Relaxed structures: MnCoAlSi

Films of MnCoAlSi with (110) faces were cut to different thicknesses. Each has the bulk's composition, and bare surfaces. The in-plane lattice was held at the bulk's, and all atoms relaxed.

The (110) surface of MnCoAlSi (F-43m), 4.0 Å film, relaxed in PBEsol (Quantum ESPRESSO) (doubtful):
8
Lattice="5.5811 0 0 0 3.9464 0 0 0 14.9796" pbc="T T F"
Al 5.533 1.973 6.204
Mn 1.508 0 6.529
Si 2.823 1.973 6.573
Co 4.088 0 6.651
Co 1.297 1.973 8.329
Si 0.032 0 8.407
Mn 4.299 1.973 8.451
Al 2.743 0 8.776

The (110) surface of MnCoAlSi (F-43m), 5.9 Å film, relaxed in PBEsol (Quantum ESPRESSO) (doubtful):
12
Lattice="5.5811 0 0 0 3.9464 0 0 0 16.9592" pbc="T T F"
Al 5.542 1.973 6.266
Mn 1.437 0 6.495
Co 4.161 0 6.619
Si 2.802 1.973 6.568
Si 0.046 0 8.48
Al 2.748 0 8.48
Co 1.345 1.973 8.48
Mn 4.253 1.973 8.48
Co 4.161 0 10.34
Si 2.802 1.973 10.391
Mn 1.437 0 10.464
Al 5.542 1.973 10.693

The (110) surface of MnCoAlSi (F-43m), 7.9 Å film, relaxed in PBEsol (Quantum ESPRESSO) (doubtful):
16
Lattice="5.5811 0 0 0 3.9464 0 0 0 18.9388" pbc="T T F"
Al 5.553 1.973 6.285
Mn 1.443 0 6.504
Si 2.79 1.973 6.549
Co 4.155 0 6.606
Si 0.022 0 8.47
Al 2.772 0 8.507
Co 1.377 1.973 8.494
Mn 4.212 1.973 8.471
Co 4.168 0 10.445
Al 5.563 1.973 10.432
Mn 1.422 0 10.468
Si 2.813 1.973 10.469
Co 1.364 1.973 12.332
Si 5.58 0 12.39
Mn 4.233 1.973 12.435
Al 2.763 0 12.653
